Relaxed structures: Fe3Ni2

Films of Fe3Ni2 with (110) faces were cut to different thicknesses. Each has the bulk's composition, and bare surfaces. Indices refer to the conventional cell of the ordered crystal (C2/m). On the cubic axes of the simpler crystal in which Fe and Ni aren't told apart, (110) is of the type {321}. The in-plane lattice was held at the bulk's, and all atoms relaxed.

The (110) surface of Fe3Ni2 (C2/m), 3.7 Å film, spin-polarized, relaxed in PBEsol (VASP):
5
Lattice="2.4209 0.0002 0 -0.9207 6.0079 0 0 0 15.9905" pbc="T T F"
Fe 2.104 0.513 6.77
Ni 0.9 2.59 7.141
Fe 0.29 4.696 7.995
Ni 0.6 0.794 8.849
Fe 1.817 2.871 9.22

The (110) surface of Fe3Ni2 (C2/m), 7.5 Å film, spin-polarized, relaxed in PBEsol (VASP):
10
Lattice="2.4209 0.0002 0 -0.9207 6.0079 0 0 0 19.7381" pbc="T T F"
Fe -0.023 0.475 6.543
Ni 1.258 2.493 7.368
Fe 0.297 4.661 7.828
Ni 0.233 0.77 8.786
Fe -0.401 2.999 9.524
Fe 0.98 5.08 10.214
Ni 1.267 1.301 10.952
Fe 0.282 3.418 11.91
Ni -0.679 5.586 12.37
Fe 1.523 1.596 13.195

The (110) surface of Fe3Ni2 (C2/m), 11.2 Å film, spin-polarized, relaxed in PBEsol (VASP):
15
Lattice="2.4209 0.0002 0 -0.9207 6.0079 0 0 0 23.4857" pbc="T T F"
Fe 1.479 0.729 6.946
Ni 0.346 2.778 7.399
Fe 1.643 4.805 7.835
Ni 0.24 0.945 9.042
Fe 1.523 3.007 9.508
Fe 0.472 5.133 10.117
Ni 1.388 1.299 11.204
Fe 0.289 3.383 11.743
Ni -0.809 5.468 12.282
Fe 0.107 1.634 13.369
Fe 1.477 3.76 13.978
Ni 0.339 5.821 14.444
Fe 1.357 1.962 15.651
Ni 0.233 3.989 16.086
Fe 0.021 0.03 16.539
